Relaxed structures: Pt2GeSi

In Pt2GeSi, a fraction x of the Pt atoms was replaced by Pd. Every composition used one cell of 8 atoms with 4 of these sites, and the atoms and the lattice relaxed.

PdPt3Ge2Si2 (Pm), relaxed in PBEsol:
{"group": "Pm", "cell": {"a": 5.702, "b": 3.599, "c": 6.027, "beta": 90.07}, "sites": [["Ge", "1a", 0.4351, 0, 0.0836], ["Ge", "1b", 0.5644, 0.5, 0.584], ["Pd", "1b", 0.2402, 0.5, 0.3078], ["Pt", "1a", 0.2394, 0, 0.6883], ["Pt", "1a", 0.762, 0, 0.8104], ["Pt", "1b", 0.7622, 0.5, 0.1951], ["Si", "1a", 0.9294, 0, 0.4167], ["Si", "1b", 0.0672, 0.5, 0.9141]]}

PdPtGeSi (Pmn21), relaxed in PBEsol:
{"group": "Pmn2_1", "cell": {"a": 3.576, "b": 5.659, "c": 6.068}, "sites": [["Ge", "2a", 0, 0.4314, 0.0802], ["Pd", "2a", 0, 0.2479, 0.6915], ["Pt", "2a", 0, 0.7671, 0.8097], ["Si", "2a", 0, 0.9366, 0.4185]]}

Pd3PtGe2Si2 (Pm), relaxed in PBEsol:
{"group": "Pm", "cell": {"a": 5.672, "b": 3.53, "c": 6.1, "beta": 90.01}, "sites": [["Ge", "1a", 0.4313, 0, 0.0776], ["Ge", "1b", 0.568, 0.5, 0.5784], ["Pd", "1a", 0.2472, 0, 0.6878], ["Pd", "1b", 0.2344, 0.5, 0.3099], ["Pd", "1b", 0.7549, 0.5, 0.1936], ["Pt", "1a", 0.7672, 0, 0.8115], ["Si", "1a", 0.9323, 0, 0.4219], ["Si", "1b", 0.0647, 0.5, 0.9193]]}
